Orthorhombic Ag5Al3Sb4 from first principles

Ag5Al3Sb4 was derived from Ag5In3Sb4 (Pmm2; itself made from Ag3In by substitution) by replacing In by Al.

Method
The geometry is from PBEsol (VASP, 450 eV cutoff) under symmetry constraints. Values from the machine-learned potential PET-MAD-S 1.6 follow a separate relaxation.

Computing times, on virtual CPUs of a shared server
Method | k-points | One run
PBEsol (VASP) | 7×7×2 | 3.9 min on 1 CPU
PET-MAD-S 1.6 | n/a | under 1 s on 1 CPU
One run is the wall time to compute the 12-atom cell from scratch, at fixed geometry with those k-points, plus any analysis of its bands, orbitals and charges, which differs between methods.

An atom moved by 0.9 Å as the cell relaxed, so its bonds may not be those that it was built with. A machine-learned potential finds that this structure, once disturbed, distorts and gains at least 76 meV per atom. The density of states is a broadened average over interpolated bands, and can be 20% or more from the value at the Fermi level itself.

Structure
The crystal is orthorhombic (Pmm2). Its primitive cell in fractional coordinates:
a, b, c = 4.002, 3.981, 15.5 Å; α, β, γ = 90°, 90°, 90°
Ag 0.5 0.5 0.9907
Ag 0.5 0 0.1156
Ag 0.5 0 0.4809
Ag 0 0.5 0.8541
Ag 0.5 0 0.8592
Al 0 0 0.9839
Al 0 0 0.2915
Al 0 0 0.7255
Sb 0 0.5 0.1477
Sb 0 0.5 0.5211
Sb 0.5 0.5 0.3437
Sb 0.5 0.5 0.6859

Properties
Formation energy (eV/atom): PBEsol gives 0.103, PET-MAD-S 1.6 gives 0.184
Volume per atom (Å³): PBEsol gives 20.58, PET-MAD-S 1.6 gives 21.06
Density of states within 0.4 eV of E_F (states/eV per atom): PBEsol gives 0.38

It has no band gap in PBEsol.

Stability
At 0 K, PET-MAD-S 1.6 finds it unstable, with imaginary vibration at the zone centre (down to 51i cm⁻¹). In PBEsol it is unstable against its elements.